Relaxed structures: Ta2W3Ge2Si8

The amount of Bi in Ta2W3Ge2Si8 was varied, by putting it in place of one Ge atom in cells of 45 and 30 atoms. In each cell the atoms and the lattice relaxed.

Bi substituting for Ge in Ta2W3Ge2Si8 (Fmm2), 16.7% Bi, relaxed in r2SCAN:
45
Lattice="-1.3641 6.8219 -4.02 1.3661 -6.8215 -4.02 -11.3536 -2.272 -4.0171" pbc="T T T"
Si -9.133 -1.824 -10.723
Si -8.651 -4.096 -9.365
Ge -6.804 -1.362 -9.381
Si -9.559 0.441 -9.355
W -6.364 -3.639 -8.119
Ta -8.196 -6.366 -8.023
Ta -9.104 -1.826 -8.023
W -4.523 -0.908 -8.025
W -0.003 0.003 -8.035
W -7.261 0.872 -7.997
Ta -10.062 2.717 -7.999
Si -5.895 -5.996 -6.771
Si -3.964 -3.158 -6.769
Si -6.838 -1.282 -6.771
Si -8.775 -4.121 -6.748
Si 0.442 -2.277 -6.688
Si -2.225 -0.443 -6.713
Si -9.587 0.443 -6.703
Si -4.964 1.371 -6.717
Si -0.459 2.267 -6.697
Si -7.752 3.179 -6.662
Ge -3.62 -5.463 -5.352
Bi -6.36 -3.638 -5.404
Ge -4.533 -0.898 -5.352
Ge -7.26 0.913 -5.361
Ge -5.439 3.642 -5.363
Si 0.909 -4.549 -5.34
Si -1.801 -2.725 -5.345
Si -9.109 -1.811 -5.335
Si -0.001 0 -5.34
Si -2.712 1.822 -5.346
Si -0.922 4.545 -5.338
Ta -1.338 -5 -4.008
W -4.016 -3.169 -3.978
W 0.434 -2.278 -4.025
W -6.823 -1.325 -3.977
Ta -2.249 -0.447 -4.008
W -4.98 1.372 -4.005
W -0.458 2.27 -4.015
Ta -3.141 4.101 -4.016
Si -1.766 -2.718 -2.687
Si -4.51 -0.902 -2.697
Si -0.007 0.005 -2.677
Si -2.68 1.826 -2.693
Si -2.258 -0.451 -1.326

Bi substituting for Ge in Ta2W3Ge2Si8 (Fmm2), 16.7% Bi, relaxed in PBEsol:
45
Lattice="-1.3588 6.7953 -4.0232 1.3608 -6.7949 -4.0232 -11.3097 -2.2632 -4.0203" pbc="T T T"
Si -9.094 -1.817 -10.73
Si -8.617 -4.08 -9.375
Ge -6.778 -1.357 -9.39
Si -9.52 0.44 -9.366
W -6.34 -3.624 -8.123
Ta -8.163 -6.341 -8.029
Ta -9.068 -1.818 -8.029
W -4.507 -0.905 -8.031
W -0.003 0.002 -8.042
W -7.233 0.869 -8.004
Ta -10.022 2.706 -8.005
Si -5.873 -5.97 -6.773
Si -8.738 -4.104 -6.751
Si -3.951 -3.146 -6.772
Si -6.811 -1.28 -6.773
Si 0.44 -2.268 -6.691
Si -2.219 -0.442 -6.716
Si -9.547 0.442 -6.706
Si -4.946 1.365 -6.72
Si -0.457 2.259 -6.701
Si -7.72 3.167 -6.669
Ge -3.606 -5.442 -5.358
Bi -6.334 -3.623 -5.409
Si -1.794 -2.715 -5.351
Ge -4.516 -0.895 -5.358
Ge -7.233 0.909 -5.367
Si -2.702 1.814 -5.352
Ge -5.417 3.627 -5.369
Si 0.905 -4.531 -5.347
Si -9.072 -1.805 -5.343
Si -0.001 0.001 -5.347
Si -0.918 4.528 -5.345
Ta -1.334 -4.981 -4.011
W -4.001 -3.156 -3.981
W 0.432 -2.269 -4.028
W -6.796 -1.32 -3.981
Ta -2.241 -0.446 -4.011
W -4.963 1.366 -4.008
W -0.456 2.262 -4.019
Ta -3.129 4.085 -4.02
Si -1.76 -2.708 -2.686
Si -4.494 -0.898 -2.697
Si -0.007 0.004 -2.678
Si -2.672 1.819 -2.692
Si -2.25 -0.449 -1.329

Bi substituting for Ge in Ta2W3Ge2Si8 (Fmm2), 25% Bi, relaxed in r2SCAN:
30
Lattice="0.9129 -4.5617 0 0.458 -2.2806 -4.0339 22.7648 4.5555 -0.009" pbc="T T T"
Ta 3.197 -4.105 -4.022
W 7.728 -3.198 -4.019
W 12.221 -2.299 -4.034
W 5.001 -1.371 -4.02
Ta 9.534 -0.464 -4.019
Ta 21.495 -0.443 -4.041
Ta 14.019 0.433 -3.991
W 18.764 1.383 -3.999
Si 19.308 -0.881 -2.75
Si 16.381 0.906 -2.772
Si 0.958 -4.553 -2.689
Si 5.453 -3.653 -2.715
Si 10.011 -2.741 -2.701
Si 14.357 -1.871 -2.719
Si 2.722 -1.827 -2.705
Si 7.276 -0.916 -2.715
Si 11.766 -0.018 -2.681
Si 21.057 1.841 -2.715
Bi 16.841 -1.374 -1.412
Si 3.207 -4.103 -1.329
Ge 7.714 -3.201 -1.341
Si 0.509 -2.27 -1.328
Si 12.221 -2.299 -1.312
Ge 5.017 -1.368 -1.342
Si 9.514 -0.468 -1.327
Si 21.486 -0.445 -1.339
Si 14.033 0.436 -1.311
Ge 18.736 1.377 -1.342
W 0.051 0.01 0
W 16.402 0.91 -0.04

Bi substituting for Ge in Ta2W3Ge2Si8 (Fmm2), 25% Bi, relaxed in PBEsol:
30
Lattice="0.9092 -4.5434 0 0.4561 -2.2714 -4.0379 22.6725 4.537 -0.0088" pbc="T T T"
Ta 3.184 -4.088 -4.026
W 7.696 -3.185 -4.023
W 12.173 -2.289 -4.039
W 4.982 -1.366 -4.024
Ta 9.495 -0.463 -4.023
Ta 21.405 -0.442 -4.045
Ta 13.963 0.431 -3.995
W 18.686 1.377 -4.001
Si 19.225 -0.878 -2.751
Si 16.314 0.902 -2.773
Si 0.955 -4.534 -2.69
Si 5.431 -3.639 -2.715
Si 9.969 -2.73 -2.702
Si 14.307 -1.862 -2.721
Si 2.713 -1.82 -2.705
Si 7.247 -0.913 -2.715
Si 11.719 -0.018 -2.681
Si 20.968 1.833 -2.714
Bi 16.774 -1.369 -1.413
Si 3.194 -4.086 -1.333
Ge 7.683 -3.188 -1.344
Si 0.507 -2.261 -1.332
Si 12.172 -2.29 -1.316
Ge 4.995 -1.363 -1.345
Si 9.475 -0.467 -1.331
Si 21.397 -0.444 -1.342
Si 13.98 0.435 -1.318
Ge 18.658 1.371 -1.346
W 0.049 0.01 0
W 16.334 0.906 -0.037
